Relaxed structures: Ba2TeSeS2

In Ba2TeSeS2, every Ba atom was replaced by Ca or Sr. Each began in the structure of Ba2TeSeS2, and the atoms and the lattice relaxed within its symmetry.

Ba2TeSeS2 (Pm), relaxed in r2SCAN+D3(BJ) (GPAW):
{"group": "Pm", "cell": {"a": 4.444, "b": 4.415, "c": 10.05, "beta": 102.66}, "sites": [["Ba", "1a", 0.1501, 0, 0.2985], ["Ba", "1b", 0.8566, 0.5, 0.715], ["S", "1a", 0.3121, 0, 0.6251], ["S", "1b", 0.6898, 0.5, 0.3784], ["Se", "1a", 0.4275, 0, 0.8578], ["Te", "1b", 0.5638, 0.5, 0.1251]]}

Sr2TeSeS2 (Pm), unstable to distortion according to a learned potential, relaxed in r2SCAN+D3(BJ) (GPAW):
{"group": "Pm", "cell": {"a": 4.203, "b": 4.187, "c": 9.635, "beta": 95.5}, "sites": [["S", "1a", 0.2284, 0, 0.6258], ["S", "1b", 0.7726, 0.5, 0.3777], ["Se", "1a", 0.3576, 0, 0.8637], ["Sr", "1a", 0.2379, 0, 0.3035], ["Sr", "1b", 0.7694, 0.5, 0.7103], ["Te", "1b", 0.6341, 0.5, 0.119]]}

Ca2TeSeS2 (Pm), held on the lattice of Ba2TeSeS2, relaxed in rev-vdW-DF2 (VASP):
{"group": "Pm", "cell": {"a": 4.416, "b": 4.381, "c": 9.984, "beta": 102.49}, "sites": [["Ca", "1a", 0.2111, 0, 0.314], ["Ca", "1b", 0.8903, 0.5, 0.6955], ["S", "1a", 0.1524, 0, 0.5963], ["S", "1b", 0.5617, 0.5, 0.4121], ["Se", "1a", 0.504, 0, 0.8028], ["Te", "1b", 0.6806, 0.5, 0.1793]]}
